Relaxed structures from a DFT study of interstitial Ti in AlSb (F-43m)

They can include metastable forms and reference structures, such as a clean host or a free molecule. Learned potentials proposed many of the starting structures, and made any amorphous part.

A periodic cell (Al27Sb27Ti, charge +4), relaxed in r2SCAN+rVV10:
55
Lattice="9.2372 0 -9.2372 0 9.2372 -9.2372 9.2372 9.2372 0" pbc="T T T"
Sb 13.859 13.818 -16.962
Sb 10.816 10.754 -16.934
Sb 16.918 16.845 -16.944
Sb 13.865 10.749 -13.893
Sb 10.747 13.803 -13.895
Sb 16.93 13.831 -13.881
Sb 13.862 16.931 -13.89
Sb 10.788 7.663 -13.847
Sb 7.7 10.754 -13.788
Al 6.265 6.167 -12.314
Al 9.271 9.188 -12.324
Al 12.307 12.187 -12.33
Ti 12.301 15.382 -12.331
Sb 16.905 10.762 -10.857
Sb 10.774 4.606 -10.795
Sb 13.834 7.666 -10.803
Sb 4.636 10.775 -10.752
Sb 10.753 10.752 -10.761
Sb 7.69 13.828 -10.773
Sb 13.859 13.809 -10.776
Sb 10.737 16.931 -10.775
Sb 7.708 7.72 -10.748
Al 9.258 6.136 -9.273
Al 12.32 9.192 -9.278
Al 6.172 9.249 -9.225
Al 9.229 12.306 -9.245
Al 9.11 0.093 -9.148
Al 6.247 2.978 -9.145
Al 3.074 6.162 -9.132
Sb 7.686 4.673 -7.706
Sb 4.64 7.723 -7.696
Sb 10.737 7.72 -7.727
Sb 7.688 10.802 -7.706
Sb 13.785 10.761 -7.713
Sb 10.752 13.827 -7.698
Al 6.256 0.098 -6.265
Al 9.114 2.969 -6.266
Al 12.301 6.157 -6.294
Al 9.211 9.251 -6.193
Al 6.148 12.309 -6.168
Al 3.082 3.096 -6.142
Al 6.12 6.147 -6.143
Al 0.02 6.151 -6.136
Al 3.059 9.191 -6.139
Sb 7.678 7.721 -4.666
Sb 10.736 10.785 -4.661
Sb 4.613 4.609 -4.619
Al 3.067 0.119 -3.092
Al 0.008 3.091 -3.083
Al 6.128 3.086 -3.086
Al 3.075 6.123 -3.087
Al 9.115 6.153 -3.111
Al 6.115 9.189 -3.091
Al 3.052 3.079 -0.03
Al 6.12 6.141 -0.044

A periodic cell (Al27Sb27Ti, charge +2, atomic moments summing to 1.5 μB), relaxed in r2SCAN+rVV10:
55
Lattice="9.2372 0 -9.2372 0 9.2372 -9.2372 9.2372 9.2372 0" pbc="T T T"
Sb 10.769 10.78 -16.943
Sb 13.878 13.845 -16.924
Sb 16.942 16.949 -16.941
Al 12.303 9.26 -15.408
Sb 10.791 7.693 -13.863
Sb 7.687 10.79 -13.852
Sb 13.857 10.855 -13.859
Ti 13.859 13.828 -13.857
Sb 16.934 13.847 -13.873
Sb 13.855 16.943 -13.856
Sb 10.774 13.848 -13.84
Al 9.219 9.215 -12.369
Al 6.206 6.213 -12.27
Al 15.409 9.259 -12.305
Al 9.232 15.416 -12.286
Al 12.191 12.27 -12.196
Sb 10.789 4.621 -10.788
Sb 13.866 7.691 -10.792
Sb 4.619 10.792 -10.788
Sb 16.941 10.781 -10.771
Sb 13.836 13.849 -10.78
Sb 7.695 13.851 -10.778
Sb 10.768 16.95 -10.771
Sb 7.731 7.716 -10.743
Sb 10.723 10.678 -10.722
Al 6.103 9.215 -9.258
Al 9.235 0.005 -9.238
Al 6.176 3.062 -9.233
Al 9.235 6.108 -9.24
Al 12.371 9.215 -9.218
Al 9.242 12.338 -9.239
Al 6.188 15.414 -9.237
Al 12.285 15.417 -9.234
Sb 7.759 10.675 -7.762
Sb 7.685 4.622 -7.687
Sb 4.61 7.693 -7.683
Sb 10.744 7.709 -7.737
Sb 13.854 10.79 -7.688
Sb 10.781 13.851 -7.695
Al 6.293 12.261 -6.279
Al 6.181 0.008 -6.179
Al 3.087 3.091 -6.152
Al 9.231 3.06 -6.177
Al 6.151 6.156 -6.152
Al 12.264 6.215 -6.2
Al 9.242 15.415 -6.188
Al 9.26 9.213 -6.109
Sb 4.619 4.626 -4.618
Sb 7.684 7.694 -4.613
Sb 10.787 10.79 -4.624
Al 3.056 0.008 -3.058
Al 0.006 3.06 -3.062
Al 6.152 3.091 -3.084
Al 3.086 6.155 -3.086
Al 3.062 3.064 -0.001

A periodic cell (Al27Sb27Ti, atomic moments summing to 1.5 μB), relaxed in r2SCAN+rVV10:
55
Lattice="9.2372 0 -9.2372 0 9.2372 -9.2372 9.2372 9.2372 0" pbc="T T T"
Al 12.324 12.32 -18.467
Sb 10.778 10.797 -16.933
Sb 13.883 13.865 -16.932
Sb 16.952 16.964 -16.944
Al 6.169 9.23 -15.397
Al 12.309 9.251 -15.403
Al 9.245 12.321 -15.387
Sb 10.784 7.69 -13.876
Sb 7.696 10.786 -13.856
Sb 13.853 10.804 -13.861
Sb 16.985 13.882 -13.893
Sb 13.841 16.959 -13.867
Sb 10.783 13.867 -13.833
Ti 13.868 13.883 -13.84
Al 9.222 9.204 -12.353
Al 6.169 6.147 -12.3
Al 3.074 9.232 -12.305
Al 15.402 9.255 -12.312
Al 6.163 12.32 -12.31
Al 9.247 15.399 -12.283
Al 12.267 12.281 -12.225
Sb 10.79 4.616 -10.786
Sb 7.69 7.681 -10.786
Sb 13.874 7.689 -10.78
Sb 10.749 10.713 -10.764
Sb 4.616 10.785 -10.779
Sb 16.929 10.809 -10.783
Sb 7.712 13.85 -10.768
Sb 10.763 16.966 -10.761
Sb 13.815 13.885 -10.722
Al 9.226 6.127 -9.25
Al 6.124 9.205 -9.254
Al 9.23 0.037 -9.242
Al 12.344 9.216 -9.234
Al 9.239 12.295 -9.239
Al 15.384 12.32 -9.232
Al 6.198 15.398 -9.229
Al 12.266 15.4 -9.226
Sb 7.69 4.618 -7.684
Sb 4.598 7.691 -7.693
Sb 10.753 7.697 -7.723
Sb 7.715 10.714 -7.729
Sb 13.86 10.768 -7.691
Sb 10.766 13.84 -7.706
Al 6.149 6.161 -6.151
Al 12.279 6.182 -6.2
Al 6.252 12.278 -6.209
Al 12.313 12.31 -6.166
Al 9.245 15.397 -6.202
Al 9.243 9.217 -6.134
Sb 4.617 4.605 -4.622
Sb 7.696 7.691 -4.604
Sb 10.786 10.77 -4.62
Al 3.088 6.16 -3.088
Al 9.243 12.317 -3.093

A periodic cell (Al27Sb27Ti, atomic moments summing to 2.2 μB), relaxed in r2SCAN+rVV10:
55
Lattice="9.2372 0 -9.2372 0 9.2372 -9.2372 9.2372 9.2372 0" pbc="T T T"
Al 15.408 15.409 -18.47
Sb 10.792 10.762 -16.921
Sb 13.873 13.854 -16.94
Sb 16.938 16.952 -16.937
Al 9.253 12.301 -15.396
Al 18.465 15.404 -15.405
Sb 13.862 10.769 -13.85
Sb 16.929 13.846 -13.879
Ti 13.857 13.882 -13.854
Sb 13.855 16.968 -13.856
Sb 10.764 7.695 -13.848
Sb 7.697 10.79 -13.85
Sb 10.784 13.85 -13.834
Al 6.202 6.212 -12.269
Al 12.312 6.158 -12.312
Al 9.23 9.232 -12.329
Al 12.283 12.21 -12.263
Al 9.249 15.407 -12.305
Sb 10.776 4.6 -10.781
Sb 13.844 7.698 -10.764
Sb 4.627 10.791 -10.779
Sb 16.924 10.759 -10.787
Sb 7.703 13.871 -10.776
Sb 13.84 13.851 -10.772
Sb 10.778 16.952 -10.772
Sb 7.729 7.714 -10.749
Sb 10.725 10.75 -10.732
Al 9.24 0.011 -9.235
Al 9.236 6.112 -9.24
Al 3.07 6.17 -9.24
Al 6.149 9.236 -9.245
Al 12.322 9.236 -9.232
Al 3.077 12.3 -9.228
Al 9.238 12.328 -9.238
Al 15.398 12.297 -9.248
Sb 7.697 4.6 -7.696
Sb 4.631 7.7 -7.709
Sb 10.741 7.714 -7.73
Sb 7.748 10.75 -7.746
Sb 13.845 10.789 -7.698
Sb 10.771 13.871 -7.7
Al 6.165 0.02 -6.168
Al 3.077 3.095 -6.16
Al 6.163 6.158 -6.164
Al 12.272 6.215 -6.208
Al 9.244 9.233 -6.151
Al 6.192 12.21 -6.211
Al 3.091 9.209 -6.148
Sb 4.619 4.636 -4.62
Sb 7.713 7.693 -4.629
Sb 10.776 10.789 -4.628
Al 3.07 0.02 -3.071
Al 6.16 3.096 -3.079
Al 6.154 9.204 -3.084
Al 9.222 12.299 -3.079

A periodic cell (Al27Sb27Ti, charge -2), relaxed in r2SCAN+rVV10:
55
Lattice="9.2372 0 -9.2372 0 9.2372 -9.2372 9.2372 9.2372 0" pbc="T T T"
Al 9.246 9.251 -18.466
Al 12.344 12.324 -18.449
Sb 13.888 13.893 -16.952
Sb 10.79 10.788 -16.921
Sb 16.949 16.953 -16.941
Al 12.329 9.248 -15.383
Al 9.266 12.329 -15.365
Al 12.34 15.41 -15.381
Sb 10.775 7.688 -13.878
Sb 7.699 10.78 -13.871
Ti 13.854 13.874 -13.855
Sb 16.946 13.882 -13.875
Sb 13.854 17.001 -13.858
Sb 13.873 10.755 -13.845
Sb 10.766 13.898 -13.825
Al 12.315 6.162 -12.311
Al 9.227 9.213 -12.339
Al 15.399 9.248 -12.314
Al 6.169 12.311 -12.306
Al 12.298 12.289 -12.293
Al 18.447 12.319 -12.344
Al 9.251 15.385 -12.303
Al 15.357 15.401 -12.348
Sb 10.78 4.595 -10.782
Sb 7.673 7.667 -10.804
Sb 13.88 7.691 -10.773
Sb 4.603 10.777 -10.779
Sb 10.771 10.752 -10.781
Sb 16.939 10.784 -10.77
Sb 7.71 13.862 -10.769
Sb 13.834 13.89 -10.756
Sb 10.767 16.953 -10.766
Al 6.137 9.212 -9.251
Al 15.368 12.321 -9.263
Al 9.231 6.138 -9.244
Al 12.331 9.215 -9.234
Al 9.238 12.312 -9.241
Al 6.18 15.383 -9.222
Al 12.295 15.378 -9.249
Sb 7.693 4.596 -7.694
Sb 4.596 7.689 -7.701
Sb 10.788 7.669 -7.688
Sb 7.699 10.749 -7.708
Sb 13.864 10.78 -7.705
Sb 10.765 13.857 -7.704
Al 6.162 6.163 -6.161
Al 15.393 9.23 -6.165
Al 6.183 12.282 -6.184
Al 12.312 12.314 -6.165
Al 9.219 15.374 -6.171
Al 9.243 9.215 -6.143
Sb 4.623 4.616 -4.615
Sb 7.7 7.694 -4.597
Sb 10.77 10.782 -4.612
Al 12.307 9.23 -3.084

A periodic cell (Al27Sb27Ti, charge -1, atomic moments summing to 0.9 μB), relaxed in r2SCAN+rVV10:
55
Lattice="9.2372 0 -9.2372 0 9.2372 -9.2372 9.2372 9.2372 0" pbc="T T T"
Al 12.337 12.33 -18.455
Sb 10.783 10.802 -16.924
Sb 13.908 13.868 -16.944
Sb 16.948 16.962 -16.94
Al 12.324 9.262 -15.383
Al 9.249 12.328 -15.375
Al 12.329 15.412 -15.369
Sb 10.781 7.688 -13.875
Sb 7.7 10.785 -13.864
Sb 13.861 10.836 -13.855
Ti 13.855 13.883 -13.854
Sb 16.961 13.866 -13.891
Sb 13.856 17.024 -13.852
Sb 10.748 13.879 -13.814
Al 9.214 9.199 -12.346
Al 15.393 9.261 -12.325
Al 6.167 12.31 -12.304
Al 12.234 12.291 -12.251
Al 9.243 15.395 -12.28
Al 15.373 15.399 -12.348
Sb 10.788 4.609 -10.784
Sb 7.678 7.661 -10.797
Sb 13.884 7.688 -10.778
Sb 10.757 10.705 -10.764
Sb 4.605 10.781 -10.775
Sb 16.932 10.799 -10.781
Sb 7.712 13.848 -10.761
Sb 13.813 13.87 -10.757
Sb 10.765 16.967 -10.763
Al 6.126 9.199 -9.262
Al 15.377 12.328 -9.254
Al 9.238 0.029 -9.231
Al 9.234 6.133 -9.242
Al 12.346 9.202 -9.223
Al 9.24 12.285 -9.24
Al 6.195 15.389 -9.223
Al 12.28 15.388 -9.245
Sb 7.688 4.609 -7.691
Sb 4.594 7.69 -7.696
Sb 10.791 7.663 -7.693
Sb 7.717 10.702 -7.725
Sb 13.865 10.782 -7.705
Sb 10.764 13.844 -7.71
Al 6.165 0.005 -6.164
Al 6.155 6.163 -6.156
Al 6.244 12.28 -6.226
Al 12.313 12.312 -6.166
Al 9.233 15.386 -6.188
Al 9.256 9.196 -6.139
Sb 4.626 4.606 -4.619
Sb 7.697 7.69 -4.598
Sb 10.767 10.784 -4.622
Al 3.089 6.16 -3.083
Al 12.299 9.245 -3.079
Al 9.228 12.323 -3.099

A periodic cell (Al27Sb27Ti, charge +1, atomic moments summing to 2 μB), relaxed in r2SCAN+rVV10:
55
Lattice="9.2372 0 -9.2372 0 9.2372 -9.2372 9.2372 9.2372 0" pbc="T T T"
Sb 10.775 10.781 -16.937
Sb 13.868 13.862 -16.929
Sb 16.942 16.947 -16.94
Al 12.304 9.24 -15.408
Al 9.244 12.307 -15.398
Sb 10.782 7.687 -13.865
Sb 7.691 10.784 -13.857
Sb 13.858 10.779 -13.855
Ti 13.86 13.871 -13.852
Sb 16.927 13.86 -13.867
Sb 13.855 16.939 -13.857
Sb 10.786 13.862 -13.845
Al 9.234 9.227 -12.353
Al 6.208 6.216 -12.264
Al 12.256 12.25 -12.253
Al 9.244 15.405 -12.296
Sb 10.785 4.612 -10.788
Sb 13.867 7.688 -10.783
Sb 4.618 10.784 -10.785
Sb 16.939 10.777 -10.772
Sb 7.698 13.856 -10.779
Sb 13.845 13.86 -10.782
Sb 10.772 16.947 -10.771
Sb 7.731 7.725 -10.743
Sb 10.743 10.728 -10.745
Al 9.24 0.005 -9.236
Al 9.236 6.113 -9.24
Al 6.12 9.227 -9.241
Al 12.352 9.227 -9.236
Al 3.075 12.306 -9.232
Al 9.237 12.331 -9.238
Al 15.401 12.304 -9.242
Al 6.181 15.405 -9.232
Al 12.294 15.403 -9.24
Sb 7.689 4.612 -7.689
Sb 4.609 7.686 -7.692
Sb 10.741 7.723 -7.736
Sb 7.729 10.728 -7.733
Sb 13.856 10.784 -7.692
Sb 10.777 13.852 -7.696
Al 6.17 -0.001 -6.171
Al 3.082 3.083 -6.155
Al 6.155 6.155 -6.153
Al 12.265 6.217 -6.212
Al 6.221 12.25 -6.22
Al 9.233 15.403 -6.179
Al 9.24 9.228 -6.126
Sb 4.619 4.62 -4.619
Sb 7.694 7.689 -4.611
Sb 10.781 10.784 -4.62
Al 6.157 3.084 -3.081
Al 3.084 6.155 -3.083
Al 6.174 9.24 -3.066
Al 12.303 9.236 -3.069
Al 9.231 12.304 -3.075

A periodic cell (Al27Sb27Ti, charge +3, atomic moments summing to 0.9 μB), relaxed in r2SCAN+rVV10:
55
Lattice="9.2372 0 -9.2372 0 9.2372 -9.2372 9.2372 9.2372 0" pbc="T T T"
Sb 10.762 10.761 -16.949
Sb 13.862 13.844 -16.907
Sb 16.946 16.942 -16.935
Sb 13.854 10.791 -13.856
Sb 10.799 13.843 -13.853
Ti 13.843 13.795 -13.868
Sb 16.939 13.848 -13.866
Sb 13.854 16.967 -13.858
Sb 10.788 7.692 -13.847
Sb 7.691 10.793 -13.848
Al 9.219 9.226 -12.364
Al 6.208 6.24 -12.277
Al 12.22 12.232 -12.197
Sb 10.788 4.618 -10.786
Sb 13.852 7.688 -10.786
Sb 4.624 10.794 -10.785
Sb 16.947 10.765 -10.766
Sb 13.847 13.847 -10.783
Sb 7.685 13.852 -10.788
Sb 10.769 16.941 -10.772
Sb 7.734 7.722 -10.734
Sb 10.711 10.699 -10.716
Al 6.105 9.229 -9.253
Al 6.186 3.044 -9.229
Al 9.229 6.098 -9.248
Al 3.053 6.19 -9.229
Al 15.423 6.189 -9.237
Al 12.372 9.234 -9.226
Al 3.051 12.284 -9.237
Al 9.239 12.376 -9.235
Al 9.234 18.461 -9.24
Sb 10.716 7.731 -7.763
Sb 7.755 10.701 -7.765
Sb 7.688 4.62 -7.689
Sb 4.624 7.691 -7.687
Sb 13.851 10.792 -7.686
Sb 10.793 13.854 -7.689
Al 6.191 0.02 -6.189
Al 9.234 3.046 -6.188
Al 0.019 6.188 -6.186
Al 6.154 6.153 -6.154
Al 12.255 6.29 -6.215
Al 3.048 9.233 -6.188
Al 6.285 12.234 -6.244
Al 3.092 3.093 -6.146
Al 9.251 9.235 -6.109
Sb 4.618 4.633 -4.62
Sb 7.69 7.69 -4.63
Sb 10.787 10.792 -4.627
Al 0.011 3.043 -3.051
Al 6.145 3.094 -3.091
Al 3.085 6.153 -3.083
Al 9.231 6.187 -3.056
Al 6.19 9.231 -3.05
Al 3.045 0.02 -3.047

A periodic cell (Al27Sb27Ti, charge +3, atomic moments summing to 0.8 μB), relaxed in r2SCAN+rVV10:
55
Lattice="9.2372 0 -9.2372 0 9.2372 -9.2372 9.2372 9.2372 0" pbc="T T T"
Sb 10.811 10.776 -16.955
Sb 13.858 13.825 -16.977
Sb 16.927 16.874 -16.971
Sb 13.897 16.941 -13.951
Sb 10.779 7.681 -13.877
Sb 13.864 10.758 -13.907
Sb 10.746 13.8 -13.904
Sb 16.937 13.837 -13.895
Sb 7.704 10.774 -13.842
Al 9.255 9.209 -12.35
Al 6.251 6.173 -12.338
Al 12.31 12.2 -12.343
Ti 12.313 15.422 -12.344
Sb 16.913 10.773 -10.858
Sb 10.773 4.616 -10.814
Sb 7.705 7.722 -10.778
Sb 13.839 7.677 -10.821
Sb 4.636 10.779 -10.792
Sb 10.754 10.753 -10.784
Sb 7.681 13.834 -10.794
Sb 13.869 13.793 -10.787
Sb 10.707 16.947 -10.765
Al 9.251 6.146 -9.287
Al 12.315 9.2 -9.289
Al 6.171 9.258 -9.25
Al 9.234 12.314 -9.266
Al 9.134 0.1 -9.173
Al 6.235 3.013 -9.183
Al 3.079 6.178 -9.169
Sb 7.692 4.665 -7.726
Sb 4.639 7.727 -7.716
Sb 10.745 7.714 -7.739
Sb 7.697 10.8 -7.725
Sb 13.804 10.77 -7.742
Sb 10.764 13.839 -7.719
Al 6.251 0.098 -6.285
Al 9.153 3.017 -6.266
Al 12.306 6.159 -6.289
Al 3.082 3.088 -6.171
Al 6.13 6.15 -6.171
Al 0.015 6.155 -6.167
Al 3.064 9.211 -6.167
Al 9.221 9.251 -6.203
Al 6.154 12.311 -6.187
Sb 7.679 7.721 -4.68
Sb 10.759 10.776 -4.666
Sb 4.608 4.618 -4.647
Al 3.082 0.077 -3.109
Al 6.136 3.091 -3.12
Al 3.071 6.14 -3.112
Al 9.125 6.171 -3.112
Al 6.126 9.206 -3.111
Al 9.25 12.323 -3.104
Al 3.063 3.084 -0.054
Al 6.124 6.148 -0.053

A periodic cell (Al64Sb64Ti, atomic moments summing to 1.5 μB), relaxed in r2SCAN+rVV10:
129
Lattice="-12.3163 0 12.3163 0 12.3163 12.3163 -12.3163 12.3163 0" pbc="T T T"
Al -0.012 0.02 0.009
Al -6.164 6.156 0.006
Al -3.073 0.02 3.072
Al -6.154 3.079 3.087
Al -3.083 6.159 3.089
Al -12.316 9.239 3.079
Al -6.176 9.237 3.086
Al -9.245 12.32 3.087
Sb -4.618 4.62 4.63
Sb -7.704 7.691 4.63
Sb -10.778 10.78 4.622
Sb -13.849 13.868 4.62
Al -6.159 6.156 6.167
Al -9.237 9.243 6.16
Al -3.084 9.236 6.17
Al -18.458 12.302 6.155
Al -12.312 12.32 6.154
Al -6.159 12.319 6.163
Al -15.39 15.399 6.164
Al -12.31 18.472 6.163
Sb -7.694 4.608 7.702
Sb -10.766 7.69 7.692
Sb -4.619 7.694 7.71
Sb -13.851 10.771 7.68
Sb -7.693 10.779 7.704
Sb -16.929 13.851 7.695
Sb -10.764 13.858 7.689
Sb -13.853 16.943 7.709
Al -12.309 3.08 9.241
Al -9.228 6.155 9.238
Al -12.31 9.235 9.222
Al -6.151 9.242 9.245
Al -15.399 12.292 9.219
Al -9.232 12.32 9.237
Al -3.075 12.319 9.241
Al -18.476 15.379 9.238
Al -12.326 15.372 9.227
Al -15.397 18.473 9.25
Al -18.455 9.235 9.259
Al -9.286 18.439 9.324
Al -12.304 21.552 9.263
Sb -10.768 4.621 10.779
Sb -13.845 7.694 10.762
Sb -7.685 7.693 10.778
Sb -16.933 10.766 10.782
Sb -10.77 10.772 10.771
Sb -4.61 10.784 10.785
Sb -13.867 13.833 10.767
Sb -20.022 13.852 10.783
Sb -7.687 13.863 10.771
Sb -16.935 16.919 10.777
Sb -10.808 16.896 10.805
Sb -13.856 20.014 10.786
Al -15.397 3.098 12.315
Al -12.309 6.16 12.312
Al -15.4 9.209 12.311
Al -9.226 9.236 12.312
Al -18.496 12.295 12.313
Al -12.317 12.304 12.312
Al -6.153 12.319 12.319
Al -21.55 15.4 12.323
Al -15.398 15.377 12.314
Al -9.224 15.381 12.329
Al -18.462 18.471 12.317
Al -12.325 18.475 12.33
Al -15.388 21.557 12.322
Al -9.277 21.561 12.329
Sb -13.867 10.761 13.844
Sb -16.946 13.834 13.844
Sb -4.617 13.873 13.849
Sb -13.856 4.635 13.857
Sb -16.948 7.696 13.87
Sb -10.763 7.698 13.853
Sb -20.034 10.773 13.863
Sb -7.682 10.765 13.858
Sb -10.771 13.839 13.858
Sb -23.094 13.868 13.864
Sb -20.006 16.943 13.862
Sb -13.858 16.92 13.853
Sb -7.697 16.935 13.866
Sb -16.925 20.015 13.855
Sb -10.788 20.015 13.864
Sb -13.855 23.106 13.862
Al -12.318 3.092 15.395
Al -12.327 9.22 15.384
Al -15.4 12.304 15.393
Al -9.216 12.311 15.394
Al -18.485 15.373 15.385
Al -12.314 15.382 15.397
Al -21.551 18.474 15.403
Al -15.382 18.475 15.386
Al -9.245 18.475 15.399
Al -18.447 21.551 15.407
Sb -13.858 7.698 16.949
Sb -16.941 10.773 16.941
Sb -10.801 10.792 16.91
Sb -13.853 13.839 16.939
Sb -7.685 13.848 16.945
Sb -20.023 13.859 16.948
Sb -16.907 16.898 16.905
Sb -10.774 16.922 16.937
Sb -23.096 16.951 16.932
Sb -20.004 20.013 16.943
Sb -13.847 20.014 16.923
Sb -16.918 23.108 16.922
Al -9.277 9.275 18.432
Al -18.387 18.44 18.429
Al -15.382 21.559 18.436
Al -12.317 12.311 18.495
Al -21.565 15.415 18.465
Al -15.383 15.381 18.485
Al -9.234 15.383 18.479
Al -12.313 18.473 18.468
Sb -13.853 10.765 20.028
Sb -10.769 13.848 20.026
Sb -16.941 13.862 20.024
Sb -13.847 16.933 20.013
Sb -20.025 16.962 20.004
Sb -23.083 20.014 20.023
Ti -20.002 20.036 20.03
Sb -16.88 20.027 19.981
Sb -20.027 23.116 20.003
Al -15.39 18.47 21.546
Al -18.473 15.423 21.554
Al -21.56 24.619 21.57
Sb -13.863 13.873 23.095
Sb -16.936 16.956 23.092
Sb -20.05 20.027 23.147
Sb -23.109 23.111 23.111

A periodic cell (Al64Sb64Ti, charge -1, atomic moments summing to 1.1 μB), relaxed in r2SCAN+rVV10:
129
Lattice="-12.3163 0 12.3163 0 12.3163 12.3163 -12.3163 12.3163 0" pbc="T T T"
Al -0.011 0.018 0.012
Al -3.07 0.017 3.074
Al -6.157 3.09 3.071
Al -3.081 6.165 3.082
Al -6.175 9.234 3.075
Al -9.242 12.319 3.082
Sb -4.619 4.626 4.618
Sb -7.714 7.691 4.617
Sb -10.784 10.787 4.619
Sb -13.849 13.872 4.617
Al -3.071 3.09 6.158
Al -6.165 6.155 6.161
Al -9.246 9.241 6.155
Al -3.078 9.234 6.175
Al -18.459 12.321 6.151
Al -12.318 12.322 6.158
Al -6.162 12.316 6.16
Al -12.314 18.472 6.178
Sb -7.708 4.613 7.699
Sb -10.78 7.686 7.687
Sb -4.625 7.691 7.711
Sb -13.86 10.77 7.677
Sb -7.704 10.776 7.705
Sb -16.927 13.87 7.684
Sb -10.766 13.862 7.687
Sb -13.86 16.94 7.709
Al -12.323 3.087 9.238
Al -9.238 6.158 9.242
Al -12.321 9.233 9.223
Al -6.157 9.24 9.248
Al -15.412 12.295 9.213
Al -9.241 12.321 9.242
Al -3.083 12.318 9.243
Al -18.484 15.379 9.234
Al -12.331 15.372 9.229
Al -15.394 18.474 9.255
Al -9.312 18.451 9.299
Al -12.308 21.551 9.267
Sb -10.78 4.623 10.782
Sb -13.855 7.689 10.764
Sb -7.689 7.69 10.788
Sb -16.944 10.759 10.768
Sb -10.774 10.764 10.776
Sb -4.619 10.785 10.787
Sb -13.872 13.829 10.766
Sb -20.039 13.86 10.778
Sb -7.685 13.863 10.766
Sb -16.942 16.92 10.776
Sb -10.804 16.895 10.799
Sb -13.858 20.022 10.79
Al -15.398 3.096 12.316
Al -9.239 3.085 12.326
Al -12.314 6.165 12.319
Al -15.4 9.218 12.309
Al -9.226 9.235 12.327
Al -18.502 12.295 12.296
Al -12.318 12.305 12.316
Al -6.156 12.322 12.321
Al -15.399 15.377 12.314
Al -9.231 15.373 12.325
Al -18.463 18.468 12.329
Al -12.324 18.472 12.321
Al -15.392 21.553 12.323
Al -9.27 21.552 12.304
Sb -16.95 13.829 13.839
Sb -7.703 16.94 13.847
Sb -13.854 4.631 13.86
Sb -16.948 7.692 13.856
Sb -10.765 7.693 13.862
Sb -20.037 10.77 13.852
Sb -13.856 10.756 13.855
Sb -7.676 10.768 13.864
Sb -10.766 13.829 13.869
Sb -23.097 13.869 13.867
Sb -4.615 13.871 13.852
Sb -20.016 16.94 13.865
Sb -13.857 16.924 13.854
Sb -16.923 20.019 13.857
Sb -10.791 20.022 13.854
Sb -13.858 23.105 13.86
Al -12.31 3.097 15.404
Al -12.313 9.22 15.404
Al -15.398 12.304 15.392
Al -9.216 12.294 15.411
Al -18.484 15.373 15.383
Al -12.316 15.377 15.394
Al -21.538 18.48 15.413
Al -15.388 18.473 15.389
Al -9.252 18.472 15.384
Al -18.442 21.549 15.411
Al -12.319 21.554 15.393
Sb -16.94 10.766 16.938
Sb -10.766 10.756 16.946
Sb -13.843 13.827 16.942
Sb -20.025 13.861 16.946
Sb -7.68 13.861 16.925
Sb -16.91 16.895 16.909
Sb -10.774 16.919 16.933
Sb -23.092 16.958 16.942
Sb -19.982 20.016 16.919
Sb -13.855 20.021 16.924
Sb -16.92 23.118 16.923
Sb -13.859 7.693 16.951
Al -18.401 18.445 18.41
Al -15.405 21.55 18.446
Al -12.303 12.293 18.494
Al -21.551 15.428 18.479
Al -15.386 15.37 18.479
Al -9.235 15.375 18.474
Al -12.323 18.468 18.458
Al -21.549 21.57 18.492
Sb -13.854 10.77 20.036
Sb -16.947 13.859 20.025
Sb -10.787 13.861 20.025
Sb -13.859 16.933 20.005
Sb -20.014 16.989 20.012
Sb -23.124 20.017 20.039
Ti -20.014 20.039 20.017
Sb -16.908 20.015 19.984
Sb -20.014 23.174 20.01
Al -18.476 15.43 21.548
Al -15.402 18.471 21.535
Al -18.481 21.571 21.539
Al -9.255 12.314 21.558
Sb -13.864 13.869 23.096
Sb -16.934 16.954 23.093
Sb -20.049 20.019 23.113
Sb -23.113 23.119 23.107
Al -18.491 18.479 24.618
